Relaxed structures: VMoO5

In VMoO5, one Mo atom in 4 was replaced by K, La or Ce. All runs used one cell of 28 atoms, in which the atoms and the lattice relaxed.

VMoO5 (P4/n), spin-polarized, relaxed in r2SCAN (doubtful):
{"group": "P4/n", "origin": 2, "cell": {"a": 6.661, "c": 4.352}, "sites": [["Mo", "2a", 0.25, 0.75, 0], ["O", "2c", 0.25, 0.25, 0.2937], ["O", "8g", 0.0348, 0.7445, 0.2354], ["V", "2c", 0.25, 0.25, 0.6602]]}

K substituting for Mo in VMoO5 (P4/n), 1 in 4, spin-polarized, relaxed in PBEsol:
{"group": "I-4", "cell": {"a": 9.471, "c": 8.31}, "sites": [["K", "2d", 0, 0.5, 0.75], ["Mo", "2c", 0, 0.5, 0.25], ["Mo", "4e", 0, 0, 0.2526], ["O", "8g", 0.0945, 0.8796, 0.1301], ["O", "8g", 0.0978, 0.8816, 0.6253], ["O", "8g", 0.099, 0.3739, 0.3571], ["O", "8g", 0.1174, 0.3572, 0.9612], ["O", "8g", 0.2131, 0.284, 0.6305], ["V", "8g", 0.2492, 0.7507, 0.0573]]}

K substituting for Mo in VMoO5 (P4/n), 1 in 4, spin-polarized, relaxed in r2SCAN:
{"group": "I-4", "cell": {"a": 9.363, "c": 8.606}, "sites": [["K", "2d", 0, 0.5, 0.75], ["Mo", "2c", 0, 0.5, 0.25], ["Mo", "4e", 0, 0, 0.255], ["O", "8g", 0.0868, 0.8727, 0.1358], ["O", "8g", 0.09, 0.3664, 0.3548], ["O", "8g", 0.0908, 0.8749, 0.626], ["O", "8g", 0.1107, 0.3487, 0.9579], ["O", "8g", 0.2119, 0.2857, 0.6229], ["V", "8g", 0.2471, 0.7501, 0.0573]]}

La substituting for Mo in VMoO5 (P4/n), 1 in 4, spin-polarized, relaxed in PBEsol:
{"group": "I-4", "cell": {"a": 9.416, "c": 8.605}, "sites": [["La", "2d", 0, 0.5, 0.75], ["Mo", "2c", 0, 0.5, 0.25], ["Mo", "4e", 0, 0, 0.2503], ["O", "8g", 0.1043, 0.8884, 0.1298], ["O", "8g", 0.1078, 0.108, 0.3709], ["O", "8g", 0.1102, 0.3859, 0.3578], ["O", "8g", 0.1246, 0.372, 0.929], ["O", "8g", 0.2173, 0.7174, 0.8817], ["V", "8g", 0.247, 0.7474, 0.0642]]}

La substituting for Mo in VMoO5 (P4/n), 1 in 4, spin-polarized, relaxed in r2SCAN (doubtful):
{"group": "I-4", "cell": {"a": 9.418, "c": 8.632}, "sites": [["La", "2d", 0, 0.5, 0.75], ["Mo", "2c", 0, 0.5, 0.25], ["Mo", "4e", 0, 0, 0.2506], ["O", "8g", 0.102, 0.887, 0.1304], ["O", "8g", 0.1061, 0.891, 0.6291], ["O", "8g", 0.1084, 0.3842, 0.3569], ["O", "8g", 0.1237, 0.3698, 0.9318], ["O", "8g", 0.2155, 0.7159, 0.8814], ["V", "8g", 0.2465, 0.7472, 0.0625]]}

La substituting for Mo in VMoO5 (P4/n), 1 in 4, spin-polarized, relaxed in HSE06 (doubtful):
{"group": "I-4", "cell": {"a": 9.409, "c": 9.239}, "sites": [["La", "2d", 0, 0.5, 0.75], ["Mo", "2c", 0, 0.5, 0.25], ["Mo", "4e", 0, 0, 0.2503], ["O", "8g", 0.0993, 0.885, 0.1396], ["O", "8g", 0.1051, 0.3852, 0.3537], ["O", "8g", 0.1055, 0.8912, 0.6386], ["O", "8g", 0.125, 0.3659, 0.9101], ["O", "8g", 0.2219, 0.278, 0.5949], ["V", "8g", 0.2453, 0.7459, 0.0732]]}
